Relaxed structures: Ni3Si

A uniaxial stress strained Ni3Si along [110]. Positive strain is tensile. The atoms and the rest of the lattice relaxed, so that the only stress is the imposed one.

Ni3Si (Pm-3m), -1% uniaxial strain along [110], relaxed in r2SCAN (our DFT code):
{"group": "Cmmm", "cell": {"a": 4.851, "b": 4.903, "c": 3.481}, "sites": [["Ni", "2b", 0, 0.5, 0], ["Ni", "4f", 0.25, 0.25, 0.5], ["Si", "2a", 0, 0, 0]]}

Ni3Si (Pm-3m), -1% uniaxial strain along [110], relaxed in PBEsol (our DFT code):
{"group": "Cmmm", "cell": {"a": 4.846, "b": 4.899, "c": 3.477}, "sites": [["Ni", "2b", 0, 0.5, 0], ["Ni", "4f", 0.25, 0.25, 0.5], ["Si", "2a", 0, 0, 0]]}

Ni3Si (Pm-3m), -1% uniaxial strain along [110], relaxed in r2SCAN-L (VASP):
{"group": "Cmmm", "cell": {"a": 4.878, "b": 4.931, "c": 3.5}, "sites": [["Ni", "2b", 0, 0.5, 0], ["Ni", "4f", 0.25, 0.25, 0.5], ["Si", "2a", 0, 0, 0]]}

Ni3Si (Pm-3m), -1% uniaxial strain along [110], relaxed in HSE03 (our DFT code):
{"group": "Cmmm", "cell": {"a": 4.851, "b": 4.902, "c": 3.483}, "sites": [["Ni", "2b", 0, 0.5, 0], ["Ni", "4f", 0.25, 0.25, 0.5], ["Si", "2a", 0, 0, 0]]}

Ni3Si (Pm-3m), -1% uniaxial strain along [110], relaxed in HSE06 (our DFT code):
{"group": "Cmmm", "cell": {"a": 4.846, "b": 4.898, "c": 3.479}, "sites": [["Ni", "2b", 0, 0.5, 0], ["Ni", "4f", 0.25, 0.25, 0.5], ["Si", "2a", 0, 0, 0]]}

Ni3Si (Pm-3m), +1% uniaxial strain along [110], relaxed in r2SCAN (our DFT code):
{"group": "Cmmm", "cell": {"a": 4.896, "b": 4.949, "c": 3.448}, "sites": [["Ni", "2b", 0, 0.5, 0], ["Ni", "4f", 0.25, 0.25, 0.5], ["Si", "2a", 0, 0, 0]]}

Ni3Si (Pm-3m), +1% uniaxial strain along [110], relaxed in PBEsol (our DFT code):
{"group": "Cmmm", "cell": {"a": 4.891, "b": 4.944, "c": 3.445}, "sites": [["Ni", "2b", 0, 0.5, 0], ["Ni", "4f", 0.25, 0.25, 0.5], ["Si", "2a", 0, 0, 0]]}

Ni3Si (Pm-3m), +1% uniaxial strain along [110], relaxed in r2SCAN-L (VASP):
{"group": "Cmmm", "cell": {"a": 4.923, "b": 4.977, "c": 3.468}, "sites": [["Ni", "2b", 0, 0.5, 0], ["Ni", "4f", 0.25, 0.25, 0.5], ["Si", "2a", 0, 0, 0]]}

Ni3Si (Pm-3m), +1% uniaxial strain along [110], relaxed in HSE03 (our DFT code):
{"group": "Cmmm", "cell": {"a": 4.897, "b": 4.949, "c": 3.447}, "sites": [["Ni", "2b", 0, 0.5, 0], ["Ni", "4f", 0.25, 0.25, 0.5], ["Si", "2a", 0, 0, 0]]}

Ni3Si (Pm-3m), +1% uniaxial strain along [110], relaxed in HSE06 (our DFT code):
{"group": "Cmmm", "cell": {"a": 4.891, "b": 4.944, "c": 3.444}, "sites": [["Ni", "2b", 0, 0.5, 0], ["Ni", "4f", 0.25, 0.25, 0.5], ["Si", "2a", 0, 0, 0]]}

Ni3Si (Pm-3m), +2% uniaxial strain along [110], relaxed in r2SCAN (our DFT code):
{"group": "Cmmm", "cell": {"a": 4.892, "b": 4.998, "c": 3.431}, "sites": [["Ni", "2b", 0, 0.5, 0], ["Ni", "4f", 0.25, 0.25, 0.5], ["Si", "2a", 0, 0, 0]]}

Ni3Si (Pm-3m), +2% uniaxial strain along [110], relaxed in PBEsol (our DFT code):
{"group": "Cmmm", "cell": {"a": 4.887, "b": 4.993, "c": 3.428}, "sites": [["Ni", "2b", 0, 0.5, 0], ["Ni", "4f", 0.25, 0.25, 0.5], ["Si", "2a", 0, 0, 0]]}

Ni3Si (Pm-3m), +2% uniaxial strain along [110], relaxed in rev-vdW-DF2 (VASP):
{"group": "Cmmm", "cell": {"a": 4.924, "b": 5.032, "c": 3.455}, "sites": [["Ni", "2b", 0, 0.5, 0], ["Ni", "4f", 0.25, 0.25, 0.5], ["Si", "2a", 0, 0, 0]]}

Ni3Si (Pm-3m), +2% uniaxial strain along [110], relaxed in r2SCAN-L (VASP):
{"group": "Cmmm", "cell": {"a": 4.918, "b": 5.026, "c": 3.45}, "sites": [["Ni", "2b", 0, 0.5, 0], ["Ni", "4f", 0.25, 0.25, 0.5], ["Si", "2a", 0, 0, 0]]}

Ni3Si (Pm-3m), +2% uniaxial strain along [110], relaxed in HSE03 (our DFT code):
{"group": "Cmmm", "cell": {"a": 4.893, "b": 4.998, "c": 3.43}, "sites": [["Ni", "2b", 0, 0.5, 0], ["Ni", "4f", 0.25, 0.25, 0.5], ["Si", "2a", 0, 0, 0]]}

Ni3Si (Pm-3m), +2% uniaxial strain along [110], relaxed in HSE06 (our DFT code):
{"group": "Cmmm", "cell": {"a": 4.887, "b": 4.993, "c": 3.427}, "sites": [["Ni", "2b", 0, 0.5, 0], ["Ni", "4f", 0.25, 0.25, 0.5], ["Si", "2a", 0, 0, 0]]}

Ni3Si (Pm-3m), +2% uniaxial strain along [110], relaxed in LDA (CP2K):
{"group": "Cmmm", "cell": {"a": 4.837, "b": 4.944, "c": 3.395}, "sites": [["Ni", "2b", 0, 0.5, 0], ["Ni", "4f", 0.25, 0.25, 0.5], ["Si", "2a", 0, 0, 0]]}

Ni3Si (Pm-3m), +2% uniaxial strain along [110], other dimensions held, relaxed in r2SCAN (our DFT code):
{"group": "Cmmm", "cell": {"a": 4.9, "b": 4.998, "c": 3.465}, "sites": [["Ni", "2b", 0, 0.5, 0], ["Ni", "4f", 0.25, 0.25, 0.5], ["Si", "2a", 0, 0, 0]]}

Ni3Si (Pm-3m), +2% uniaxial strain along [110], other dimensions held, relaxed in PBEsol (our DFT code):
{"group": "Cmmm", "cell": {"a": 4.895, "b": 4.993, "c": 3.461}, "sites": [["Ni", "2b", 0, 0.5, 0], ["Ni", "4f", 0.25, 0.25, 0.5], ["Si", "2a", 0, 0, 0]]}

Ni3Si (Pm-3m), +2% uniaxial strain along [110], other dimensions held, relaxed in r2SCAN-L (VASP):
{"group": "Cmmm", "cell": {"a": 4.927, "b": 5.026, "c": 3.484}, "sites": [["Ni", "2b", 0, 0.5, 0], ["Ni", "4f", 0.25, 0.25, 0.5], ["Si", "2a", 0, 0, 0]]}

Ni3Si (Pm-3m), +2% uniaxial strain along [110], other dimensions held, relaxed in HSE03 (our DFT code):
{"group": "Cmmm", "cell": {"a": 4.9, "b": 4.998, "c": 3.465}, "sites": [["Ni", "2b", 0, 0.5, 0], ["Ni", "4f", 0.25, 0.25, 0.5], ["Si", "2a", 0, 0, 0]]}

Ni3Si (Pm-3m), +2% uniaxial strain along [110], other dimensions held, relaxed in HSE06 (our DFT code):
{"group": "Cmmm", "cell": {"a": 4.895, "b": 4.993, "c": 3.461}, "sites": [["Ni", "2b", 0, 0.5, 0], ["Ni", "4f", 0.25, 0.25, 0.5], ["Si", "2a", 0, 0, 0]]}
